Trigonal CoZnO2 from first principles

The starting structure is that of ZnO (P6_3mc), with half of the Zn replaced by Co in one ordered arrangement.

We optimised the atoms and lattice with plane-wave PBEsol in VASP, keeping the symmetry. We then ran all-electron PBE (FLEUR) on the result. For comparison we relaxed it with PBE+U (GPAW; U = 3.3 eV on Co 3d) and r2SCAN (GPAW).

Computing times, on virtual CPUs of a shared server
Method | k-points | One run
PBEsol (VASP) | 14×14×8 | not given
PBE+U (GPAW) | 14×14×8 | 3.2 min on 8 CPUs
r2SCAN (GPAW) | 14×14×8 | 8.7 min on 8 CPUs
One run is the wall time to compute the 4-atom cell from scratch, at fixed geometry with those k-points, plus any analysis of its bands, orbitals and charges, which differs between methods.

The density of states is a broadened average over interpolated bands, and can be 20% or more from the value at the Fermi level itself. The orbitals' densities at the program's own Fermi level add up to more than the PBEsol density of states. Two such values in three are over 10% too low, and some by half. The spins were started parallel.

The crystal is trigonal (P3m1). Its primitive cell in fractional coordinates:
a, b, c = 3.189, 3.189, 5.238 Å; α, β, γ = 90°, 90°, 120°
O 0 0 0.8752
O 0.6667 0.3333 0.3807
Co 0 0 0.5019
Zn 0.6667 0.3333 0.0028

Band gap (eV): PBEsol gives 0.00, PBE+U gives 0.43, PBE gives 0.00
Formation energy (eV/atom): PBEsol gives −1.029
Spin moment per atom (μB): PBEsol gives 0.75, PBE+U gives 0.75, r2SCAN gives 0.75, PBE gives 0.75
Volume per atom (Å³): PBEsol gives 11.54, PBE+U gives 12.45, r2SCAN gives 11.84
Density of states within 0.4 eV of E_F (states/eV per atom): PBEsol gives 0.51, PBE gives 0.37

It has no band gap in PBEsol, and the states at the Fermi level are mainly Co d. Local-orbital PBE in the program CP2K disagrees on the density of states within 0.4 eV of E_F, giving 0.24 states/eV per atom.

A sample of this composition has been made, with a cell that fits Fm-3m (Baranov et al., 2011).

In PBEsol an antiparallel order lies 71 meV per Co atom lower.